Magnetic moments of Li5VO4F (Cm)

The starting structure is Materials Project mp-759609.

Method
VASP relaxed the atoms and the lattice in PBE+U, with PBE PAW potentials (Li_sv, O, F, V_pv), a 520 eV cutoff, Gaussian smearing of 0.05 eV, U = 3.25 eV on V d and 5×4×4 k-points along the computed cell's own vectors. r2SCAN was run once at that geometry, with no U, from the same starting spins. The spins are collinear and spin–orbit coupling is left out, so no moment has an orbital part. An atom's moment is the part within a sphere round it, so the atoms' moments needn't add up to the cell's. In a test, such moments on V to Ni lay typically 0.2 to 0.4 μB from measured ordered moments. In a test, a search of spin orders like the one below ended with antiparallel spins for three in four known antiferromagnets, and with parallel ones for seven in eight ferromagnets.

Computing times, on virtual CPUs of a shared Intel Xeon server
Method | k-points | Work | Runs | Total CPU time
PBE+U (VASP) | 5×4×4 | 1 cell of 22 atoms, relaxed | 8 | 7.4 h
r2SCAN (VASP) | 5×4×4 | 1 cell of 22 atoms, fixed geometry | 1 | 2.3 h
A total includes any relaxation, mostly from another method's geometry, and further runs for band edges, spin states, other properties or references, whose cells and meshes can differ.

The PBE+U formation energy is against the pure elements, each relaxed by the same method but with no U on V. It includes the fitted corrections of Wang et al. (2021) that the Materials Project uses: −0.687 eV for each O, −0.462 eV for each F and −1.700 eV for each V. In a test on known compounds, such values lay typically 0.05 eV per atom from measured enthalpies, and over 0.18 in one case of ten. It doesn't show whether the crystal is stable against other compounds.

Results
Net spin moment of the 22-atom cell: PBE+U gives 0.00 μB, r2SCAN gives 0.00 μB
Formation energy: PBE+U gives −2.481 eV/atom
Volume: PBE+U gives 9.41 Å³ per atom

In PBE+U the state given has antiparallel spins that cancel, and a gap at the computed k-points. Its spins started with sizes of 3 μB on V. The cell was doubled to hold this order. The crystal was first relaxed from a start with parallel spins, and two other patterns of signs were then tried at that geometry. The lower lay 10 meV per atom of V below the first state, so it was relaxed in its turn and is the one given. The first had parallel spins, with a net moment of 2.00 μB for this cell. So small a difference leaves the true order open. The relaxation kept the symmetry of the atoms and their starting spins. Any distortions of under 0.02 Å were then averaged out.

Structure
The crystal is monoclinic (Cm). Its 22-atom cell in fractional coordinates:
a, b, c = 5.112, 6.528, 7.039 Å; α, β, γ = 111.73°, 89.15°, 73.28°
Li 0.4383 0.2213 0.1085
Li 0.1277 0.4805 0.8236
Li 0.913 0.5072 0.2029
Li 0.5962 0.7695 0.9133
Li 0.7883 0.2465 0.7709
Li 0.9383 0.7213 0.6085
Li 0.6277 0.9805 0.3236
Li 0.413 0.0072 0.7029
Li 0.0962 0.2695 0.4133
Li 0.2883 0.7465 0.2709
O 0.2249 0.5085 0.3582
O 0.2719 0.7476 0.7621
O 0.1063 0.2443 0.931
O 0.8142 0.477 0.6686
O 0.7249 0.0085 0.8582
O 0.7719 0.2476 0.2621
O 0.6063 0.7443 0.431
O 0.3142 0.977 0.1686
F 0.9308 0.7444 0.0932
F 0.4308 0.2444 0.5932
V 0.0273 0.017 0.0051
V 0.5273 0.517 0.5051

Spin moments in μB, in the same order of atoms:
PBE+U: 0.00 0.00 0.00 0.00 0.00 0.00 0.00 0.00 0.00 0.00 0.03 0.00 0.01 0.03 −0.03 0.00 −0.01 −0.03 0.00 0.00 0.97 −0.97
r2SCAN: 0.00 0.00 0.00 0.00 0.00 0.00 0.00 0.00 0.00 0.00 0.03 0.00 0.02 0.03 −0.03 0.00 −0.02 −0.03 0.00 0.00 0.93 −0.93